Relaxed structures: K2TlInO4

In K2TlInO4, one In atom in 4 was replaced by Zn, Ga or Sn. All runs used one cell of 32 atoms, in which the atoms and the lattice relaxed.

K2TlInO4 (P2/m), relaxed in r2SCAN+rVV10:
{"group": "P2/m", "cell": {"a": 5.837, "b": 3.361, "c": 6.372, "beta": 107.71}, "sites": [["In", "1g", 0.5, 0, 0.5], ["K", "1a", 0, 0, 0], ["K", "1e", 0.5, 0.5, 0], ["O", "2m", 0.2423, 0, 0.6934], ["O", "2n", 0.2801, 0.5, 0.3098], ["Tl", "1f", 0, 0.5, 0.5]]}

K2TlInO4 (P2/m), relaxed in PBE0:
{"group": "P2/m", "cell": {"a": 5.844, "b": 3.367, "c": 6.413, "beta": 107.65}, "sites": [["In", "1g", 0.5, 0, 0.5], ["K", "1a", 0, 0, 0], ["K", "1e", 0.5, 0.5, 0], ["O", "2m", 0.2397, 0, 0.6895], ["O", "2n", 0.28, 0.5, 0.3129], ["Tl", "1f", 0, 0.5, 0.5]]}

Zn substituting for In in K2TlInO4 (P2/m), 1 in 4, spin-polarized, relaxed in r2SCAN:
{"group": "C2/m", "cell": {"a": 11.554, "b": 13.553, "c": 7.235, "beta": 122.56}, "sites": [["In", "2d", 0, 0.5, 0.5], ["In", "4h", 0, 0.2485, 0.5], ["K", "2a", 0, 0, 0], ["K", "2b", 0, 0.5, 0], ["K", "4g", 0, 0.2508, 0], ["K", "8j", 0.2479, 0.1242, 0.9958], ["O", "4i", 0.2089, 0, 0.6783], ["O", "4i", 0.2252, 0.5, 0.6951], ["O", "8j", 0.0155, 0.1262, 0.3104], ["O", "8j", 0.0188, 0.376, 0.3123], ["O", "8j", 0.2258, 0.2507, 0.6949], ["Tl", "8j", 0.246, 0.1248, 0.4947], ["Zn", "2c", 0, 0, 0.5]]}

Zn substituting for In in K2TlInO4 (P2/m), 1 in 4, spin-polarized, relaxed in PBEsol:
{"group": "C2/m", "cell": {"a": 11.56, "b": 13.545, "c": 7.194, "beta": 122.75}, "sites": [["In", "2d", 0, 0.5, 0.5], ["In", "4h", 0, 0.2485, 0.5], ["K", "2a", 0, 0, 0], ["K", "2b", 0, 0.5, 0], ["K", "4g", 0, 0.2507, 0], ["K", "8j", 0.2477, 0.1241, 0.9951], ["O", "4i", 0.212, 0, 0.6809], ["O", "4i", 0.2259, 0.5, 0.6974], ["O", "8j", 0.015, 0.1262, 0.3089], ["O", "8j", 0.0179, 0.3759, 0.3103], ["O", "8j", 0.2267, 0.251, 0.6965], ["Tl", "8j", 0.2461, 0.1245, 0.4955], ["Zn", "2c", 0, 0, 0.5]]}

Zn substituting for In in K2TlInO4 (P2/m), 1 in 4, spin-polarized, relaxed in r2SCAN+rVV10:
{"group": "C2/m", "cell": {"a": 11.516, "b": 13.481, "c": 7.197, "beta": 122.59}, "sites": [["In", "2d", 0, 0.5, 0.5], ["In", "4h", 0, 0.2484, 0.5], ["K", "2a", 0, 0, 0], ["K", "2b", 0, 0.5, 0], ["K", "4g", 0, 0.2505, 0], ["K", "8j", 0.2481, 0.1242, 0.996], ["O", "4i", 0.2103, 0, 0.6801], ["O", "4i", 0.2256, 0.5, 0.6962], ["O", "8j", 0.0149, 0.1257, 0.3098], ["O", "8j", 0.0182, 0.3758, 0.311], ["O", "8j", 0.2264, 0.2508, 0.696], ["Tl", "8j", 0.2461, 0.1247, 0.495], ["Zn", "2c", 0, 0, 0.5]]}

Zn substituting for In in K2TlInO4 (P2/m), 1 in 4, spin-polarized, relaxed in PBE0:
{"group": "C2/m", "cell": {"a": 11.536, "b": 13.528, "c": 7.238, "beta": 122.53}, "sites": [["In", "2d", 0, 0.5, 0.5], ["In", "4h", 0, 0.2481, 0.5], ["K", "2a", 0, 0, 0], ["K", "2b", 0, 0.5, 0], ["K", "4g", 0, 0.2509, 0], ["K", "8j", 0.2474, 0.1244, 0.996], ["O", "4i", 0.2086, 0, 0.6775], ["O", "4i", 0.2252, 0.5, 0.6916], ["O", "8j", 0.0172, 0.1255, 0.3132], ["O", "8j", 0.02, 0.376, 0.314], ["O", "8j", 0.2255, 0.25, 0.6926], ["Tl", "8j", 0.2463, 0.1254, 0.4936], ["Zn", "2c", 0, 0, 0.5]]}

Zn substituting for In in K2TlInO4 (P2/m), 1 in 4, spin-polarized, relaxed in HSE06:
{"group": "C2/m", "cell": {"a": 11.537, "b": 13.538, "c": 7.242, "beta": 122.51}, "sites": [["In", "2d", 0, 0.5, 0.5], ["In", "4h", 0, 0.2481, 0.5], ["K", "2a", 0, 0, 0], ["K", "2b", 0, 0.5, 0], ["K", "4g", 0, 0.251, 0], ["K", "8j", 0.2476, 0.1245, 0.9961], ["O", "4i", 0.2085, 0, 0.677], ["O", "4i", 0.2251, 0.5, 0.6919], ["O", "8j", 0.0171, 0.1257, 0.313], ["O", "8j", 0.0201, 0.376, 0.3141], ["O", "8j", 0.2254, 0.2501, 0.6926], ["Tl", "8j", 0.2463, 0.1254, 0.4932], ["Zn", "2c", 0, 0, 0.5]]}

Ga substituting for In in K2TlInO4 (P2/m), 1 in 4, relaxed in r2SCAN:
{"group": "C2/m", "cell": {"a": 11.615, "b": 13.368, "c": 7.231, "beta": 122.5}, "sites": [["Ga", "2c", 0, 0, 0.5], ["In", "2d", 0, 0.5, 0.5], ["In", "4h", 0, 0.2477, 0.5], ["K", "2a", 0, 0, 0], ["K", "2b", 0, 0.5, 0], ["K", "4g", 0, 0.2468, 0], ["K", "8j", 0.249, 0.1241, 0.998], ["O", "4i", 0.21, 0, 0.6828], ["O", "4i", 0.2249, 0.5, 0.692], ["O", "8j", 0.0129, 0.1173, 0.3181], ["O", "8j", 0.016, 0.3741, 0.3093], ["O", "8j", 0.2262, 0.2507, 0.6936], ["Tl", "8j", 0.2472, 0.1239, 0.5004]]}

Ga substituting for In in K2TlInO4 (P2/m), 1 in 4, relaxed in PBEsol:
{"group": "C2/m", "cell": {"a": 11.614, "b": 13.374, "c": 7.194, "beta": 122.67}, "sites": [["Ga", "2c", 0, 0, 0.5], ["In", "2d", 0, 0.5, 0.5], ["In", "4h", 0, 0.2478, 0.5], ["K", "2a", 0, 0, 0], ["K", "2b", 0, 0.5, 0], ["K", "4g", 0, 0.247, 0], ["K", "8j", 0.2491, 0.1242, 0.9982], ["O", "4i", 0.211, 0, 0.6848], ["O", "4i", 0.2256, 0.5, 0.6939], ["O", "8j", 0.0124, 0.1174, 0.3162], ["O", "8j", 0.0155, 0.3741, 0.3074], ["O", "8j", 0.227, 0.2507, 0.6954], ["Tl", "8j", 0.2472, 0.1239, 0.5004]]}

Ga substituting for In in K2TlInO4 (P2/m), 1 in 4, relaxed in r2SCAN+rVV10:
{"group": "C2/m", "cell": {"a": 11.57, "b": 13.311, "c": 7.194, "beta": 122.54}, "sites": [["Ga", "2c", 0, 0, 0.5], ["In", "2d", 0, 0.5, 0.5], ["In", "4h", 0, 0.2477, 0.5], ["K", "2a", 0, 0, 0], ["K", "2b", 0, 0.5, 0], ["K", "4g", 0, 0.2464, 0], ["K", "8j", 0.2492, 0.1241, 0.9981], ["O", "4i", 0.2106, 0, 0.6841], ["O", "4i", 0.2253, 0.5, 0.6933], ["O", "8j", 0.0126, 0.1172, 0.3172], ["O", "8j", 0.0157, 0.374, 0.3082], ["O", "8j", 0.2267, 0.2508, 0.6948], ["Tl", "8j", 0.2472, 0.1239, 0.5005]]}

Ga substituting for In in K2TlInO4 (P2/m), 1 in 4, relaxed in PBE0:
{"group": "C2/m", "cell": {"a": 11.58, "b": 13.344, "c": 7.226, "beta": 122.37}, "sites": [["Ga", "2c", 0, 0, 0.5], ["In", "2d", 0, 0.5, 0.5], ["In", "4h", 0, 0.2478, 0.5], ["K", "2a", 0, 0, 0], ["K", "2b", 0, 0.5, 0], ["K", "4g", 0, 0.2474, 0], ["K", "8j", 0.2488, 0.1241, 0.9979], ["O", "4i", 0.2102, 0, 0.6808], ["O", "4i", 0.2247, 0.5, 0.6892], ["O", "8j", 0.0142, 0.1177, 0.3196], ["O", "8j", 0.0173, 0.3742, 0.3113], ["O", "8j", 0.226, 0.2506, 0.6909], ["Tl", "8j", 0.2471, 0.1239, 0.5003]]}

Ga substituting for In in K2TlInO4 (P2/m), 1 in 4, relaxed in HSE06:
{"group": "C2/m", "cell": {"a": 11.583, "b": 13.349, "c": 7.23, "beta": 122.37}, "sites": [["Ga", "2c", 0, 0, 0.5], ["In", "2d", 0, 0.5, 0.5], ["In", "4h", 0, 0.2478, 0.5], ["K", "2a", 0, 0, 0], ["K", "2b", 0, 0.5, 0], ["K", "4g", 0, 0.2474, 0], ["K", "8j", 0.2488, 0.1241, 0.9979], ["O", "4i", 0.2102, 0, 0.6807], ["O", "4i", 0.2247, 0.5, 0.6892], ["O", "8j", 0.0142, 0.1177, 0.3197], ["O", "8j", 0.0173, 0.3742, 0.3113], ["O", "8j", 0.226, 0.2506, 0.6908], ["Tl", "8j", 0.2471, 0.1239, 0.5003]]}

Sn substituting for In in K2TlInO4 (P2/m), 1 in 4, relaxed in r2SCAN:
{"group": "C2/m", "cell": {"a": 11.819, "b": 13.509, "c": 7.275, "beta": 122.7}, "sites": [["In", "2d", 0, 0.5, 0.5], ["In", "4h", 0, 0.2498, 0.5], ["K", "2a", 0, 0, 0], ["K", "2b", 0, 0.5, 0], ["K", "4g", 0, 0.2473, 0], ["K", "8j", 0.2488, 0.3747, 0.9966], ["O", "4i", 0.2131, 0, 0.6878], ["O", "4i", 0.2236, 0.5, 0.6882], ["O", "8j", 0.0114, 0.1181, 0.3147], ["O", "8j", 0.013, 0.374, 0.3079], ["O", "8j", 0.2232, 0.2488, 0.6908], ["Sn", "2c", 0, 0, 0.5], ["Tl", "8j", 0.2478, 0.3747, 0.4973]]}

Sn substituting for In in K2TlInO4 (P2/m), 1 in 4, relaxed in PBEsol:
{"group": "C2/m", "cell": {"a": 11.803, "b": 13.513, "c": 7.239, "beta": 122.83}, "sites": [["In", "2d", 0, 0.5, 0.5], ["In", "4h", 0, 0.25, 0.5], ["K", "2a", 0, 0, 0], ["K", "2b", 0, 0.5, 0], ["K", "4g", 0, 0.2477, 0], ["K", "8j", 0.2486, 0.3747, 0.9963], ["O", "4i", 0.2146, 0, 0.6898], ["O", "4i", 0.2245, 0.5, 0.69], ["O", "8j", 0.0113, 0.1184, 0.3128], ["O", "8j", 0.0129, 0.3741, 0.3063], ["O", "8j", 0.2241, 0.2488, 0.6925], ["Sn", "2c", 0, 0, 0.5], ["Tl", "8j", 0.2479, 0.3747, 0.4976]]}

Sn substituting for In in K2TlInO4 (P2/m), 1 in 4, relaxed in r2SCAN+rVV10:
{"group": "C2/m", "cell": {"a": 11.768, "b": 13.455, "c": 7.237, "beta": 122.77}, "sites": [["In", "2d", 0, 0.5, 0.5], ["In", "4h", 0, 0.2499, 0.5], ["K", "2a", 0, 0, 0], ["K", "2b", 0, 0.5, 0], ["K", "4g", 0, 0.247, 0], ["K", "8j", 0.2488, 0.3747, 0.9965], ["O", "4i", 0.2138, 0, 0.6891], ["O", "4i", 0.2242, 0.5, 0.6897], ["O", "8j", 0.0112, 0.1182, 0.3137], ["O", "8j", 0.0127, 0.374, 0.3068], ["O", "8j", 0.2238, 0.2488, 0.6922], ["Sn", "2c", 0, 0, 0.5], ["Tl", "8j", 0.2478, 0.3747, 0.4973]]}

Sn substituting for In in K2TlInO4 (P2/m), 1 in 4, relaxed in HSE06:
{"group": "C2/m", "cell": {"a": 11.791, "b": 13.487, "c": 7.279, "beta": 122.53}, "sites": [["In", "2d", 0, 0.5, 0.5], ["In", "4h", 0, 0.2499, 0.5], ["K", "2a", 0, 0, 0], ["K", "2b", 0, 0.5, 0], ["K", "4g", 0, 0.2478, 0], ["K", "8j", 0.2488, 0.3748, 0.9967], ["O", "4i", 0.2129, 0, 0.6847], ["O", "4i", 0.2233, 0.5, 0.6847], ["O", "8j", 0.0125, 0.118, 0.3167], ["O", "8j", 0.0143, 0.3741, 0.31], ["O", "8j", 0.223, 0.2488, 0.6875], ["Sn", "2c", 0, 0, 0.5], ["Tl", "8j", 0.2479, 0.3747, 0.4975]]}
